Hf4CuGeN2 (P-6m2)

This crystal was modelled from Hf4AuGeN2 (P-6m2) by replacing Au by Cu.

How was it computed?
We optimised the atoms and lattice with plane-wave r2SCAN in our DFT code, keeping the symmetry. For comparison we relaxed it with PBEsol (our DFT code) and the machine-learned potential MACE-MPA-0.

Computing times, on virtual CPUs of a shared AMD EPYC server
Method | k-points | One run
r2SCAN (our DFT code) | 13×13×3 | 97 s on 1 CPU
PBEsol (our DFT code) | 13×13×3 | 54 s on 1 CPU
OFR2 (VASP) | 13×13×3 | not given
LAK (VASP) | 13×13×3 | not given
HSE06 (our DFT code) | 11×11×3 | 59 s on 8 CPUs
MACE-MPA-0 | n/a | under 1 s on 1 CPU
One run is the wall time to compute the 8-atom cell from scratch, at fixed geometry with those k-points, plus any analysis of its bands, orbitals and charges, which differs between methods.

The density of states is a broadened average over interpolated bands, and can be 20% or more from the value at the Fermi level itself.

Where are the atoms?
The crystal is hexagonal (P-6m2). Its primitive cell in extended XYZ format, in Å:
8
Lattice="3.2141 0 0 -1.607 2.7835 0 0 0 13.4116" pbc="T T T"
N 1.607 0.928 3.308
N 1.607 0.928 10.104
Ge 0 1.856 6.706
Hf 0 0 4.592
Hf 0 0 8.82
Hf 0 1.856 2.055
Hf 0 1.856 11.357
Cu 0 0 0

What is known of its stability?
At 0 K, PBEsol finds an imaginary vibration in a supercell of 400 atoms, which may only come from too few k-points.

What does the calculation predict?
Property | r2SCAN | PBEsol | MACE-MPA-0
Formation energy (eV/atom) | −1.061 | −1.082 | −1.017
Volume per atom (Å³) | 15.00 | 14.74 | 15.20
Bulk modulus (GPa) | n/a | 177 | 148
Density of states at E_F (states/eV per atom) | 0.31 | 0.36 | n/a
Shear modulus (GPa) | n/a | 84 | 58
Debye temperature from elasticity (K) | n/a | 353 | 295
Highest phonon at Γ (cm⁻¹) | n/a | 529 | 336

It has no band gap in r2SCAN, and the states at the Fermi level are mainly Hf d. It has none in HSE06 either.